Computed properties of YGaH6 (Fm-3m)

This crystal was built from YGaF6 (Fm-3m) by replacing F by H.

Method
The geometry is from HSE06 (VASP, 520 eV cutoff) under symmetry constraints. Single-point runs followed with RPA@r2SCAN (VASP). Values from r2SCAN (VASP) follow a separate relaxation.

Computing times, on virtual CPUs of a shared Intel Xeon server
Method | k-points | One run
HSE06 (VASP) | 3×3×3 | 3.7 min on 1 CPU
r2SCAN (VASP) | 5×5×5 | 88 s on 1 CPU
LAK (VASP) | 5×5×5 | 3.1 min on 1 CPU
revPBE0 (VASP) | 3×3×3 | 93 s on 2 CPUs
RPA@r2SCAN (VASP) | n/a | 44 min on 8 CPUs
HSE06+BSE (VASP) | 5×5×5 | 2.8 min on 16 CPUs
One run is the wall time to compute the 8-atom cell from scratch, at fixed geometry with those k-points, plus any analysis of its bands, orbitals and charges, which differs between methods. Semilocal runs correct the energies, forces and stresses of HSE06 (VASP) and revPBE0 (VASP) for a coarse k-mesh, and a single run's time leaves them out. The time of a method with +BSE in its name includes its semilocal bands and screening, but not the run whose gap it borrows. The RPA's time for a cell covers about twenty starts of its program, on the primitive cell and several k-meshes, which count as one run.

A machine-learned potential finds that this structure, once disturbed, distorts and gains at least 154 meV per atom. The RPA's numerical error is about 5 meV per atom in a crystal with a clear gap and 15 in one without, or at times three times that, so it doesn't resolve smaller differences. The HSE06 k-mesh is coarse, which can put its gap about 0.05 eV off.

Structure
Cubic, Fm-3m (No. 225), with a = 7.691 Å
H 24e (0, 0, 0.275)
Ga 4b (0, 0, 1/2)
Y 4a (0, 0, 0)

Y has 6 H at 2.11 Å; Ga has 6 H at 1.73 Å.

Properties
Property | HSE06 | r2SCAN | RPA@r2SCAN
Band gap (eV) | 2.92 | 2.30 | n/a
Formation energy (eV/atom) | −0.005 | −0.014 | 0.042
Volume per atom (Å³) | 14.21 | 14.12 | n/a
Bulk modulus (GPa) | 47 | 47 | n/a
Harmonic-mean electron mass (m_e) | n/a | 0.317 | n/a
Harmonic-mean hole mass (m_e) | n/a | 0.52 | n/a

In HSE06 the gap is indirect; the conduction edge is mainly Ga s and Y s. AK13 in the program VASP disagrees on the harmonic-mean electron mass, giving 0.556 m_e. revPBE0 typically makes a semiconductor's gap 0.6 eV too wide. The hybrid revPBE0 in the program VASP disagrees on the band gap, giving 3.72 eV. Excitons were added by the Bethe-Salpeter equation (HSE06+BSE, in VASP), on r2SCAN bands moved rigidly to the gap of HSE06. In tests, such excitons' binding energies lay 10 to 90% above those of published calculations. The ions are held still. In a polar crystal their screening weakens the real binding, at times severalfold if it is well under 1 eV. The equation's k-mesh and limited bands can put its refractive index 5% off, or 10% near the absorption edge. HSE06's gap is often 1 to 3 eV too narrow in a wide-gap crystal, and about 1 eV in a thin film, which puts the excitons too low by as much, and an index up to 15% too high. In HSE06+BSE, the lowest direct exciton's binding energy is 0.84 eV, the lowest bright exciton's energy is 3.20 eV and the mean refractive index at 589 nm is 2.39. The binding energy counts from the smallest direct gap, and that exciton is dark or weak.

Stability
At 0 K, PBEsol in the program VASP finds it unstable, with imaginary vibration at the zone centre (down to 255i cm⁻¹).